Relaxed structures from a DFT study of interstitial B in GeTe (R3m)

They can include metastable forms and reference structures, such as a clean host or a free molecule. Learned potentials proposed many of the starting structures, and made any amorphous part.

A periodic cell (BGe25Te25, charge -1), relaxed in r2SCAN+rVV10:
51
Lattice="0 0 -10.8076 10.4285 6.0209 -3.6025 0 -12.0418 -3.6025" pbc="T T T"
Ge 8.265 -4.868 -14.433
Te 6.37 1.221 -13.063
Te 0.161 -9.667 -12.991
Te 2.223 -6.12 -12.978
Te 4.232 -2.42 -13.015
Te 8.397 -2.39 -12.953
Te 8.396 4.827 -12.956
Te 6.282 -6.062 -12.903
Ge 5.835 3.368 -11.228
Ge 3.956 0.311 -11.094
Ge 10.323 -3.569 -11.01
Ge 2.012 -10.878 -10.925
Ge 0.021 -7.237 -10.868
Ge 6.257 -3.665 -10.938
Ge 2.093 -3.59 -10.926
Ge 4.048 -7.043 -10.841
Ge 8.315 0.007 -10.841
Ge 10.353 3.558 -10.825
B 4.082 2.352 -10.508
Te 0.122 -4.768 -9.368
Te 8.391 -4.764 -9.355
Te 2.166 -1.097 -9.406
Te 2.103 -8.402 -9.267
Te 4.273 -4.675 -9.275
Te 6.297 -1.097 -9.332
Te 8.342 2.405 -9.296
Te 10.382 5.974 -9.255
Te 4.287 2.458 -8.406
Ge 6.316 -6.053 -7.402
Ge 2.007 -6.036 -7.383
Ge 8.319 -2.422 -7.361
Ge 10.362 1.216 -7.357
Ge 4.162 -2.397 -7.289
Ge 8.37 4.826 -7.308
Ge 6.375 1.016 -7.183
Te 4.28 -7.179 -5.868
Te 0.063 -7.202 -5.812
Te 2.145 -3.617 -5.755
Te 6.365 -3.577 -5.785
Te 4.236 -0.036 -5.652
Te 8.531 -0.028 -5.673
Te 6.4 3.665 -5.658
Ge 2.236 -8.76 -3.821
Ge 2.08 -1.317 -3.791
Ge 6.198 -1.281 -3.776
Ge 4.217 2.419 -3.78
Ge 8.337 2.457 -3.802
Ge 4.177 -4.867 -3.651
Ge 10.375 5.974 -3.689
Te 2.101 1.193 -2.314
Te 0.098 -2.439 -2.147

A periodic cell (BGe25Te25, charge -1, atomic moments summing to 1.3 μB), relaxed in r2SCAN+rVV10:
51
Lattice="0 0 -10.8076 10.4285 6.0209 -3.6025 0 -12.0418 -3.6025" pbc="T T T"
Ge 8.272 -4.875 -14.471
Te 6.369 1.231 -13.062
Te 0.177 -9.642 -12.956
Te 2.227 -6.082 -12.953
Te 4.243 -2.406 -13.001
Te 8.4 -2.406 -12.976
Te 8.406 4.833 -12.978
Te 6.273 -6.057 -12.923
Ge 5.843 3.367 -11.235
Ge 6.23 -3.682 -10.994
Ge 10.358 -3.633 -10.987
Ge 4.074 0.279 -11.033
Ge 0.001 -7.29 -10.935
Ge 2.087 -3.612 -10.9
Ge 8.339 -0.011 -10.862
Ge 10.36 3.555 -10.87
Ge 4.061 -7.087 -10.829
B 4.106 2.367 -10.503
Te 0.103 -4.768 -9.357
Te 2.187 -1.077 -9.357
Te 2.099 -8.397 -9.255
Te 8.4 -4.78 -9.343
Te 4.268 -4.655 -9.276
Te 6.298 -1.09 -9.343
Te 8.342 2.409 -9.319
Te 10.388 5.975 -9.221
Te 4.234 2.426 -8.384
Ge 6.308 -6.06 -7.398
Ge 1.99 -6.033 -7.39
Ge 10.363 1.196 -7.394
Ge 4.131 -2.401 -7.333
Ge 8.336 -2.421 -7.318
Ge 1.984 1.139 -7.284
Ge 8.372 4.818 -7.321
Ge 6.335 1.022 -7.216
Te 4.267 -7.173 -5.864
Te 0.055 -7.195 -5.797
Te 2.134 -3.597 -5.772
Te 6.368 -3.579 -5.753
Te 8.544 -0.029 -5.675
Te 6.383 3.666 -5.655
Te 4.225 -0.038 -5.648
Ge 2.277 -8.655 -3.805
Ge 2.041 -1.271 -3.776
Ge 6.206 -1.296 -3.783
Ge 4.192 2.403 -3.796
Ge 8.339 2.454 -3.8
Ge 4.176 -4.84 -3.661
Ge 10.378 5.977 -3.732
Te 2.106 1.193 -2.288
Te 0.079 -2.409 -2.133

A periodic cell (BGe25Te25, charge -2, atomic moments summing to 0.6 μB), relaxed in r2SCAN+rVV10:
51
Lattice="0 0 -10.8076 10.4285 6.0209 -3.6025 0 -12.0418 -3.6025" pbc="T T T"
Te 10.376 -3.53 -16.602
Te 8.365 -7.172 -16.467
Ge 6.306 -8.385 -14.545
Ge 8.39 -4.806 -14.412
Ge 10.411 -1.242 -14.417
Te 4.24 -9.555 -12.989
Te 2.108 -5.989 -12.951
Te 6.345 -5.971 -12.886
Te 8.451 -2.389 -12.843
Te 4.147 -2.432 -12.739
Te 6.374 1.291 -12.745
Ge 1.886 -10.679 -11.028
Ge 2.042 -3.587 -10.951
Ge 4.172 0.022 -10.954
Ge 4.175 -7.296 -10.89
Ge 6.242 -3.649 -10.913
Ge 10.34 -3.582 -10.924
Ge 8.392 0.041 -10.942
Ge 8.282 -7.248 -10.799
Te 4.2 -4.882 -9.395
Te 2.055 -1.206 -9.408
Te 6.347 -1.161 -9.387
Te 8.453 2.487 -9.374
Te 2.179 -8.45 -9.306
Te 0.047 -4.796 -9.263
Te 8.363 -4.786 -9.348
Ge 6.411 1.313 -7.577
Ge 4.199 -2.634 -7.424
Ge 0.051 -2.365 -7.398
Ge 8.271 -2.34 -7.295
Ge 2.109 -5.963 -7.211
Ge 6.202 -5.987 -7.199
Ge 10.366 1.18 -7.204
Te 4.167 0.013 -6.536
Te 0.067 -7.15 -5.681
Te 2.176 -3.517 -5.717
Te 6.275 -3.486 -5.701
Te 8.316 0.046 -5.701
Te 0.113 0.06 -5.714
Te 6.271 3.596 -5.699
Te 4.234 -7.119 -5.634
Te 10.402 3.61 -5.591
Te 2.041 -10.824 -5.536
B 4.187 0.025 -4.398
Ge 10.42 5.989 -3.756
Ge 2.032 -8.4 -3.712
Ge 4.148 -4.886 -3.72
Ge 2.445 -0.987 -3.707
Ge 8.487 2.508 -3.728
Ge 5.874 -0.947 -3.593
Ge 4.197 1.974 -3.598

A periodic cell (BGe25Te25, charge -2, atomic moments summing to 0.6 μB), relaxed in r2SCAN+rVV10:
51
Lattice="0 0 -10.8076 10.4285 6.0209 -3.6025 0 -12.0418 -3.6025" pbc="T T T"
Ge 10.343 -1.304 -14.585
Ge 8.332 -4.842 -14.463
Te 6.25 1.18 -13.106
Te 8.424 4.854 -13.073
Te 0.091 -9.617 -12.958
Te 6.392 -6.116 -12.954
Te 8.393 -2.44 -12.999
Te 2.277 -6.061 -12.875
Te 4.245 -2.422 -12.918
Ge 9.966 3.368 -11.217
Ge 8.185 0.356 -11.109
Ge 10.38 -3.68 -10.966
Ge 2.047 -3.569 -11.006
Ge 6.436 3.365 -11.008
Ge 1.989 -10.889 -10.882
Ge 4.155 -7.301 -10.933
Ge 6.239 -3.59 -10.881
Ge 4.092 -0.059 -10.918
Ge 8.201 -7.083 -10.847
B 8.228 2.368 -10.485
Te 2.129 -8.443 -9.365
Te 0.09 -4.814 -9.448
Te 2.128 -1.206 -9.355
Te 6.342 -1.099 -9.358
Te 6.253 -8.412 -9.25
Te 4.262 -4.773 -9.34
Te 8.439 -4.66 -9.252
Te 4.337 2.386 -9.335
Te 8.436 2.447 -8.368
Ge 4.072 -9.653 -7.415
Ge 6.13 -6.023 -7.385
Ge 8.261 -2.393 -7.357
Ge 4.092 -2.471 -7.273
Ge 6.155 1.157 -7.301
Ge 2.064 -6.032 -7.235
Te 4.212 -7.201 -5.792
Te 6.288 -3.613 -5.765
Te 0.046 -7.132 -5.697
Te 2.084 -3.627 -5.7
Te 0.011 -0.032 -5.705
Te 4.117 -0.051 -5.609
Te 8.393 -0.053 -5.637
Ge 4.079 -4.825 -3.788
Ge 6.184 -1.267 -3.787
Ge 8.345 2.399 -3.797
Ge 2.037 -8.45 -3.726
Ge 2.095 -1.196 -3.695
Ge 0.068 -5.023 -3.602
Te 2.137 1.231 -2.124
Te 0.129 -2.366 -2.035
Ge 0.04 -0.05 -0.202

A periodic cell (BGe25Te25, charge -3), relaxed in r2SCAN+rVV10:
51
Lattice="0 0 -10.8076 10.4285 6.0209 -3.6025 0 -12.0418 -3.6025" pbc="T T T"
Te 8.348 -7.195 -16.472
Ge 10.418 -1.274 -14.559
Ge 2.466 -8.203 -14.477
Ge 8.497 -4.738 -14.508
Ge 5.843 -8.237 -14.424
Ge 4.123 -5.259 -14.433
Te 6.281 1.31 -12.869
Te 10.358 1.294 -12.945
Te 8.39 -2.379 -12.817
Te 4.247 -2.313 -12.797
Te 0.006 -9.638 -12.723
Te 2.027 -6.01 -12.689
Te 6.382 -5.956 -12.704
Ge 2.026 -10.822 -10.952
Ge 8.361 -7.17 -10.957
Ge 6.319 -3.632 -10.953
Ge 4.202 -7.212 -10.945
Ge 1.983 -3.592 -10.913
Ge 4.134 -0.081 -10.936
Ge 8.389 -0.019 -10.758
Ge 10.397 3.533 -10.841
Te 2.057 -8.449 -9.367
Te 4.258 -4.762 -9.362
Te 8.461 -4.755 -9.336
Te 2.119 -1.182 -9.311
Te 6.372 -1.189 -9.213
Te 8.467 2.418 -9.205
Te 4.154 2.351 -9.086
Ge 6.39 -5.947 -7.609
Ge 0.037 -9.623 -7.438
Ge 1.913 -5.895 -7.407
Ge 4.199 -2.498 -7.251
Ge 6.229 1.1 -7.313
Ge 10.34 1.202 -7.344
Ge 8.285 -2.444 -7.203
Te 4.158 -7.243 -6.505
Te 6.358 3.652 -5.763
Te 2.204 -10.756 -5.658
Te 0.134 -7.178 -5.659
Te 2.198 -3.66 -5.661
Te 6.3 -3.637 -5.666
Te 4.221 -0.118 -5.741
Te 8.385 0.01 -5.712
Te 0.059 0.016 -5.61
B 4.194 -7.205 -4.359
Ge 4.205 2.181 -3.801
Ge 8.286 2.462 -3.652
Ge 6.183 -1.2 -3.623
Ge 10.371 5.972 -3.603
Ge 2.098 -1.165 -3.549
Te 0.078 -2.337 -2.01

A periodic cell (BGe25Te25, charge -1), relaxed in r2SCAN+rVV10:
51
Lattice="0 0 -10.8076 10.4285 6.0209 -3.6025 0 -12.0418 -3.6025" pbc="T T T"
Te 10.385 -3.563 -16.619
Te 8.346 -7.173 -16.503
Ge 6.3 -8.333 -14.506
Ge 8.391 -4.795 -14.444
Ge 10.427 -1.228 -14.378
Te 4.228 -9.551 -12.988
Te 2.099 -6.006 -12.956
Te 6.316 -5.961 -12.917
Te 8.421 -2.396 -12.866
Te 4.145 -2.41 -12.761
Te 6.375 1.289 -12.729
Ge 1.863 -10.679 -11.026
Ge 4.157 -7.306 -10.901
Ge 2.07 -3.593 -10.941
Ge 6.261 -3.605 -10.897
Ge 10.356 -3.576 -10.882
Ge 4.17 0.016 -10.93
Ge 8.432 0.012 -10.905
Ge 8.273 -7.249 -10.766
Te 4.176 -4.855 -9.42
Te 2.052 -1.207 -9.413
Te 6.343 -1.174 -9.387
Te 8.439 2.483 -9.39
Te 2.163 -8.455 -9.315
Te 0.035 -4.815 -9.299
Te 8.347 -4.782 -9.348
Ge 6.441 1.323 -7.535
Ge 4.185 -2.66 -7.424
Ge 0.068 -2.354 -7.364
Ge 10.427 -6.02 -7.343
Ge 8.254 -2.354 -7.298
Ge 2.116 -5.968 -7.238
Ge 6.221 -5.988 -7.17
Ge 10.359 1.18 -7.172
Te 4.18 0.017 -6.54
Te 2.15 -3.534 -5.751
Te 0.086 0.046 -5.751
Te 0.062 -7.177 -5.712
Te 4.21 -7.139 -5.657
Te 6.26 -3.502 -5.713
Te 8.29 0.033 -5.707
Te 6.239 3.574 -5.705
Te 2.055 -10.832 -5.559
Te 10.374 3.599 -5.646
B 4.211 0.036 -4.417
Ge 8.502 2.516 -3.753
Ge 2.082 -8.41 -3.691
Ge 4.157 -4.876 -3.684
Ge 2.447 -0.983 -3.725
Ge 5.927 -0.886 -3.533
Ge 4.275 1.983 -3.538

A periodic cell (BGe25Te25, charge -1, atomic moments summing to 1.2 μB), relaxed in r2SCAN+rVV10:
51
Lattice="0 0 -10.8076 10.4285 6.0209 -3.6025 0 -12.0418 -3.6025" pbc="T T T"
Te 10.384 -3.535 -16.603
Te 8.358 -7.173 -16.503
Ge 6.287 -8.391 -14.535
Ge 8.391 -4.805 -14.41
Ge 10.426 -1.247 -14.41
Te 4.229 -9.56 -13.002
Te 2.102 -5.994 -12.959
Te 6.328 -5.984 -12.907
Te 8.438 -2.392 -12.862
Te 4.162 -2.441 -12.767
Te 6.345 1.272 -12.767
Ge 1.887 -10.696 -11.011
Ge 4.185 -7.289 -10.894
Ge 2.041 -3.603 -10.914
Ge 6.26 -3.637 -10.895
Ge 10.338 -3.558 -10.914
Ge 4.198 0.03 -10.95
Ge 8.377 0.03 -10.933
Ge 8.307 -7.242 -10.805
Te 4.202 -4.869 -9.402
Te 8.357 -4.785 -9.351
Te 2.061 -1.202 -9.411
Te 6.338 -1.169 -9.399
Te 8.445 2.486 -9.399
Te 2.169 -8.452 -9.31
Te 0.042 -4.801 -9.3
Ge 6.451 1.328 -7.543
Ge 4.181 -2.63 -7.409
Ge 0.07 -2.35 -7.36
Ge 8.281 -2.34 -7.29
Ge 2.106 -5.964 -7.205
Ge 6.202 -5.98 -7.206
Ge 10.379 1.205 -7.204
Te 4.193 0.027 -6.526
Te 0.049 -7.155 -5.702
Te 4.219 -7.13 -5.655
Te 2.161 -3.517 -5.716
Te 6.265 -3.502 -5.708
Te 0.108 0.046 -5.716
Te 8.316 0.05 -5.722
Te 6.272 3.59 -5.726
Te 2.042 -10.806 -5.56
Te 10.392 3.608 -5.603
B 4.196 0.028 -4.388
Ge 2.05 -8.391 -3.688
Ge 4.162 -4.899 -3.713
Ge 8.478 2.502 -3.734
Ge 10.401 6.002 -3.71
Ge 2.463 -0.971 -3.639
Ge 5.898 -1.007 -3.586
Ge 4.153 2.018 -3.587

A periodic cell (BGe25Te25, charge -2, atomic moments summing to 0.6 μB), relaxed in r2SCAN+rVV10:
51
Lattice="0 0 -10.8076 10.4285 6.0209 -3.6025 0 -12.0418 -3.6025" pbc="T T T"
Ge 8.276 -4.86 -14.476
Te 6.361 1.221 -13.065
Te 0.171 -9.646 -12.957
Te 2.228 -6.097 -12.95
Te 4.235 -2.424 -13.01
Te 8.4 -2.406 -12.975
Te 8.392 4.825 -12.959
Te 6.277 -6.047 -12.911
Ge 5.822 3.359 -11.216
Ge 4.042 0.335 -11.089
Ge 6.239 -3.68 -10.969
Ge 10.354 -3.621 -11.009
Ge 0.005 -7.291 -10.939
Ge 2.086 -3.601 -10.9
Ge 10.371 3.555 -10.875
Ge 4.052 -7.074 -10.844
Ge 8.338 -0.002 -10.844
B 4.08 2.354 -10.49
Te 0.105 -4.769 -9.358
Te 2.183 -1.085 -9.364
Te 2.09 -8.4 -9.254
Te 8.398 -4.776 -9.332
Te 4.28 -4.649 -9.268
Te 6.3 -1.088 -9.325
Te 8.351 2.403 -9.306
Te 10.393 5.979 -9.223
Te 4.276 2.453 -8.374
Ge 6.313 -6.065 -7.407
Ge 1.986 -6.031 -7.387
Ge 10.363 1.204 -7.375
Ge 4.123 -2.394 -7.345
Ge 8.332 -2.431 -7.323
Ge 2.007 1.153 -7.304
Ge 8.378 4.825 -7.299
Ge 6.341 1.007 -7.221
Te 4.262 -7.18 -5.866
Te 0.047 -7.193 -5.803
Te 2.131 -3.603 -5.774
Te 6.364 -3.584 -5.761
Te 8.55 -0.027 -5.67
Te 4.223 -0.046 -5.646
Te 6.399 3.673 -5.645
Ge 2.299 -8.703 -3.84
Ge 2.046 -1.274 -3.793
Ge 6.204 -1.303 -3.781
Ge 4.198 2.407 -3.802
Ge 8.335 2.456 -3.806
Ge 10.37 5.971 -3.701
Ge 4.179 -4.844 -3.649
Te 2.096 1.192 -2.31
Te 0.085 -2.418 -2.123

A periodic cell (BGe50Te50, charge +3), relaxed in r2SCAN+rVV10:
101
Lattice="10.4285 -6.0209 -7.205 0 12.0418 -7.205 10.4285 6.0209 7.205" pbc="T T T"
Ge 10.433 3.373 -11.043
Ge 8.226 7.138 -10.989
Ge 12.637 7.139 -10.991
Te 10.425 6.288 -9.456
Te 10.424 -1.144 -9.37
Te 8.361 2.481 -9.429
Te 12.491 2.478 -9.431
Te 6.223 6.086 -9.409
Te 14.626 6.087 -9.412
Te 8.538 9.608 -9.387
Te 12.315 9.612 -9.394
Te 4.146 9.71 -9.409
Te 16.702 9.706 -9.406
B 10.425 8.475 -8.754
Ge 10.43 1.179 -7.314
Ge 8.365 4.784 -7.296
Ge 12.495 4.783 -7.297
Ge 6.241 8.422 -7.269
Ge 14.621 8.419 -7.269
Ge 10.429 8.465 -6.696
Te 10.424 -3.521 -5.802
Te 8.37 0.078 -5.801
Te 12.476 0.077 -5.805
Te 6.28 3.691 -5.79
Te 10.425 3.697 -5.804
Te 14.568 3.69 -5.792
Te 4.183 7.293 -5.767
Te 16.665 7.293 -5.767
Te 2.096 10.92 -5.772
Te 6.262 10.902 -5.779
Te 14.586 10.9 -5.776
Te 18.753 10.919 -5.767
Te 8.278 7.295 -5.68
Te 12.569 7.293 -5.676
Te 10.424 10.962 -5.711
Ge 14.849 -1.157 -3.827
Ge 5.997 -1.144 -3.838
Ge 10.429 -1.13 -3.792
Ge 8.344 2.368 -3.668
Ge 12.521 2.364 -3.668
Ge 4.185 9.583 -3.668
Ge 16.683 9.584 -3.666
Ge 6.292 13.186 -3.664
Ge 14.568 13.184 -3.662
Ge 4.166 2.384 -3.63
Ge 16.695 2.383 -3.629
Ge 2.094 5.945 -3.645
Ge 10.433 5.915 -3.614
Ge 18.767 5.946 -3.642
Ge 6.252 5.957 -3.6
Ge 14.61 5.955 -3.602
Ge 8.315 9.584 -3.554
Ge 12.545 9.586 -3.558
Ge 10.43 13.267 -3.519
Te 6.25 1.247 -2.196
Te 14.596 1.247 -2.193
Te 2.082 1.264 -2.169
Te 10.423 1.294 -2.198
Te 18.765 1.266 -2.167
Te 4.169 4.875 -2.154
Te 16.682 4.874 -2.153
Te 8.331 4.857 -2.142
Te 12.517 4.853 -2.145
Te 6.23 8.48 -2.133
Te 10.425 8.459 -2.096
Te 14.616 8.481 -2.134
Te 8.33 12.121 -2.113
Te 12.516 12.121 -2.112
Te 10.423 15.736 -2.114
Ge 4.194 -0.052 -0.069
Ge 8.34 -0.062 -0.076
Ge 12.525 -0.062 -0.076
Ge 16.671 -0.055 -0.064
Ge 2.089 3.571 -0.072
Ge 18.772 3.573 -0.068
Ge 10.429 10.688 -0.054
Ge 6.281 3.524 -0.044
Ge 10.433 3.539 -0.044
Ge 14.58 3.518 -0.042
Ge 4.157 7.196 -0.041
Ge 8.395 7.177 -0.026
Ge 12.457 7.18 -0.027
Ge 16.703 7.199 -0.039
Ge 6.251 10.779 -0.044
Ge 14.609 10.779 -0.045
Ge 8.338 14.378 -0.014
Ge 12.521 14.38 -0.014
Te 8.354 2.441 1.432
Te 12.496 2.44 1.435
Te 4.159 2.456 1.43
Te 16.688 2.458 1.434
Te 8.33 9.666 1.443
Te 12.514 9.666 1.441
Te 6.213 6.066 1.471
Te 10.42 6.069 1.453
Te 14.63 6.066 1.465
Te 10.424 13.267 1.46
Ge 8.382 4.775 3.579
Ge 12.475 4.772 3.58
Ge 10.429 8.373 3.567
Ge 10.43 6.014 7.19

A periodic cell (BGe50Te50, charge +1), relaxed in r2SCAN+rVV10:
101
Lattice="10.4285 -6.0209 -7.205 0 12.0418 -7.205 10.4285 6.0209 7.205" pbc="T T T"
Ge 12.481 7.164 -10.888
Ge 10.429 3.551 -10.781
Ge 8.314 7.149 -10.796
Te 14.561 6.093 -9.437
Te 12.48 9.708 -9.398
Te 16.683 9.699 -9.396
Te 10.422 -1.139 -9.334
Te 12.516 2.457 -9.346
Te 6.255 6.093 -9.289
Te 10.423 6.071 -9.343
Te 4.174 9.692 -9.348
Te 8.336 9.692 -9.346
Te 8.385 2.471 -9.182
Ge 14.364 8.452 -7.444
Ge 6.262 8.331 -7.301
Ge 10.448 1.131 -7.2
Ge 14.595 1.184 -7.192
Ge 8.356 4.757 -7.171
Ge 12.52 4.769 -7.241
Ge 10.445 8.358 -7.232
Ge 16.693 11.924 -7.243
Ge 4.171 12.007 -7.196
Ge 8.35 12.007 -7.195
Ge 12.561 11.966 -7.213
Ge 6.257 1.112 -7.14
Te 16.688 7.203 -6.495
Te 10.418 -3.565 -5.753
Te 4.174 7.291 -5.761
Te 8.336 7.291 -5.76
Te 12.533 7.269 -5.764
Te 8.362 0.046 -5.699
Te 12.53 0.064 -5.723
Te 6.256 3.649 -5.724
Te 10.451 3.67 -5.73
Te 14.609 3.723 -5.71
Te 14.629 10.829 -5.745
Te 18.74 10.825 -5.741
Te 2.058 10.894 -5.746
Te 6.254 10.913 -5.74
Te 10.449 10.895 -5.742
B 16.692 7.147 -4.358
Ge 14.6 -1.258 -3.651
Ge 6.26 5.887 -3.651
Ge 4.141 9.568 -3.68
Ge 8.382 9.564 -3.68
Ge 6.266 13.187 -3.714
Ge 10.472 13.187 -3.685
Ge 6.262 -1.279 -3.627
Ge 10.379 -1.235 -3.64
Ge 16.689 2.296 -3.63
Ge 4.165 2.364 -3.578
Ge 8.354 2.361 -3.582
Ge 12.523 2.382 -3.587
Ge 2.063 5.948 -3.609
Ge 10.459 5.941 -3.605
Ge 12.52 9.571 -3.59
Ge 14.641 13.171 -3.597
Ge 14.972 6.12 -3.484
Ge 18.414 6.117 -3.478
Ge 16.696 9.236 -3.548
Te 6.253 8.428 -2.267
Te 8.38 12.112 -2.235
Te 10.459 15.734 -2.194
Te 2.071 1.271 -2.127
Te 6.255 1.267 -2.122
Te 10.434 1.268 -2.125
Te 14.599 1.258 -2.137
Te 18.769 1.257 -2.14
Te 4.161 4.882 -2.138
Te 8.343 4.88 -2.138
Te 12.508 4.878 -2.117
Te 10.427 8.478 -2.147
Te 12.514 12.09 -2.146
Te 14.553 8.492 -1.989
Te 16.684 4.775 -1.917
Ge 8.588 14.468 -0.237
Ge 2.026 3.595 -0.064
Ge 10.506 3.598 -0.077
Ge 6.257 10.509 -0.127
Ge 6.262 3.531 -0.014
Ge 14.619 3.542 0.023
Ge 18.76 3.545 0.022
Ge 8.352 7.202 0.011
Ge 12.503 7.158 0.001
Ge 10.43 10.795 -0.038
Ge 14.596 10.777 0.031
Ge 12.511 14.382 -0.032
Ge 10.39 17.989 -0.007
Te 4.152 2.485 1.449
Te 8.355 2.482 1.446
Te 12.52 2.457 1.448
Te 10.408 13.293 1.442
Te 16.683 2.433 1.486
Te 6.255 6.096 1.477
Te 10.409 6.084 1.478
Te 14.573 6.069 1.502
Te 8.326 9.746 1.491
Te 12.486 9.693 1.474
Ge 8.351 4.763 3.551
Ge 12.568 4.784 3.566
Ge 10.426 8.406 3.612

A periodic cell (BGe50Te50, charge -1, atomic moments summing to 1.2 μB), relaxed in r2SCAN+rVV10:
101
Lattice="10.4285 -6.0209 -7.205 0 12.0418 -7.205 10.4285 6.0209 7.205" pbc="T T T"
Ge 10.489 3.58 -10.877
Ge 8.366 7.219 -10.778
Ge 12.523 7.181 -10.789
Te 8.395 2.501 -9.406
Te 12.524 2.478 -9.35
Te 10.449 -1.139 -9.339
Te 6.271 6.08 -9.339
Te 10.431 6.083 -9.334
Te 14.608 6.083 -9.324
Te 8.381 9.678 -9.273
Te 12.532 9.689 -9.337
Te 16.688 9.688 -9.337
Te 4.186 9.616 -9.154
Ge 10.335 8.446 -7.31
Ge 10.434 1.129 -7.223
Ge 8.319 4.747 -7.2
Ge 12.526 4.795 -7.173
Ge 6.266 8.361 -7.213
Ge 14.612 8.351 -7.181
Ge 4.184 11.935 -7.176
Ge 8.36 11.957 -7.235
Ge 12.52 12.029 -7.188
Ge 16.702 12.028 -7.191
Te 8.316 0.056 -5.767
Te 12.517 0.055 -5.76
Te 10.406 -3.557 -5.741
Te 6.237 3.602 -5.741
Te 10.416 3.674 -5.729
Te 14.609 3.688 -5.727
Te 4.181 7.257 -5.734
Te 8.347 7.277 -5.741
Te 12.501 7.3 -5.733
Te 16.716 7.302 -5.736
Te 2.075 10.88 -5.721
Te 6.286 10.881 -5.718
Te 10.449 10.908 -5.721
Te 14.607 10.923 -5.722
Te 18.763 10.911 -5.722
Ge 14.616 -1.322 -3.666
Ge 12.503 2.318 -3.682
Ge 16.727 2.319 -3.685
Ge 10.4 5.966 -3.688
Ge 14.615 5.98 -3.748
Ge 18.829 5.969 -3.688
Ge 8.308 9.603 -3.669
Ge 12.511 9.582 -3.673
Ge 16.718 9.584 -3.675
Ge 10.417 -1.305 -3.577
Ge 5.867 -1.058 -3.628
Ge 4.191 1.963 -3.596
Ge 8.339 2.342 -3.565
Ge 2.146 5.962 -3.586
Ge 6.226 5.959 -3.583
Ge 4.187 9.564 -3.626
Ge 6.275 13.199 -3.587
Ge 10.434 13.239 -3.578
Ge 14.618 13.172 -3.6
Te 14.609 1.167 -2.261
Te 12.487 4.878 -2.244
Te 16.73 4.878 -2.246
Te 10.395 8.517 -2.198
Te 14.606 8.515 -2.203
Te 10.44 1.25 -2.137
Te 18.78 1.25 -2.142
Te 4.18 4.915 -2.067
Te 8.34 4.881 -2.132
Te 6.264 8.5 -2.144
Te 8.357 12.104 -2.131
Te 12.52 12.105 -2.137
Te 10.411 15.701 -2.069
Te 2.035 1.255 -1.979
Te 6.33 1.257 -1.977
Ge 12.307 7.249 -0.285
Ge 16.927 7.247 -0.279
Ge 14.616 3.354 -0.197
Ge 4.186 7.105 -0.096
Ge 8.463 14.467 -0.104
Ge 2.092 3.531 0.006
Ge 6.28 3.532 0.006
Ge 10.454 3.571 -0.039
Ge 18.776 3.573 -0.04
Ge 8.372 7.147 -0.015
Ge 14.617 10.734 -0.031
Ge 6.278 10.812 0.033
Ge 10.486 10.768 0.001
Ge 12.537 14.38 -0.011
Ge 10.441 17.982 -0.034
Te 14.611 6.032 0.654
Te 6.271 6.074 1.445
Te 10.479 6.077 1.437
Te 4.182 2.427 1.464
Te 8.383 2.463 1.463
Te 12.56 2.537 1.464
Te 16.661 2.538 1.463
Te 12.556 9.621 1.459
Te 8.379 9.691 1.478
Te 10.442 13.299 1.463
B 14.615 6.018 2.79
Ge 8.384 4.716 3.625
Ge 12.936 4.958 3.582
Ge 10.463 8.361 3.634
